Ta3TeSe5 (Cm)

This crystal was built from TaTe2 (C2/m) by replacing 83.3% of the Te by Se in an ordered pattern.

r2SCAN+D3(BJ): meta-GGA DFT, gave the structure
HSE06+D3(BJ): hybrid DFT, relaxed for itself
rVV10: plane-wave DFT, relaxed for itself

Computing times, on virtual CPUs of a shared AMD EPYC server
Method | k-points | One run
r2SCAN+D3(BJ) | 9×9×4 | 4.2 min on 2 CPUs
rVV10 | 9×9×4 | 3 min on 1 CPU
HSE06+D3(BJ) | 9×9×4 | 2.4 min on 12 CPUs
One run is the wall time to compute the 9-atom cell from scratch, at fixed geometry with those k-points, plus any analysis of its bands, orbitals and charges, which differs between methods.

HSE06+D3(BJ): In tests on layered crystals, this functional made a layer's own lattice about 1% too small, and put the layers about 3% too close. HSE06+D3(BJ) tends to make a metal's bands too wide and its moments too large, so a GGA is often nearer to measurement. The density of states is a broadened average over interpolated bands, and can be 20% or more from the value at the Fermi level itself.

The crystal is monoclinic, Cm (No. 8), with a = 14.023 Å, b = 3.490 Å, c = 8.967 Å, β = 110.5°. Its sites are Se 2a (0.0139, 0, 0.300), 2a (0.9857, 0, 0.693), 2a (0.2933, 0, 0.380), 2a (0.3621, 0, 0.983), 2a (0.6468, 0, 0.014); Te 2a (0.6893, 0, 0.634); Ta 2a (0.0055, 0, 0.000), 2a (0.3584, 0, 0.705), 2a (0.6449, 0, 0.292).

Property | r2SCAN+D3(BJ) | HSE06+D3(BJ) | rVV10
Formation energy (eV/atom) | −0.834 | −0.844 | −0.655
Volume per atom (Å³) | 22.84 | 20.89 | 23.65
Bulk modulus (GPa) | 41 | n/a | 42
Density of states within 0.4 eV of E_F (states/eV per atom) | 0.36 | 0.26 | 0.39
Shear modulus (GPa) | 27 | n/a | 25

It has no band gap in r2SCAN+D3(BJ), and the states at the Fermi level are mainly Ta d and Se p. It has none in HSE06+D3(BJ) either.

At 0 K, rVV10 finds no imaginary vibration at the zone centre.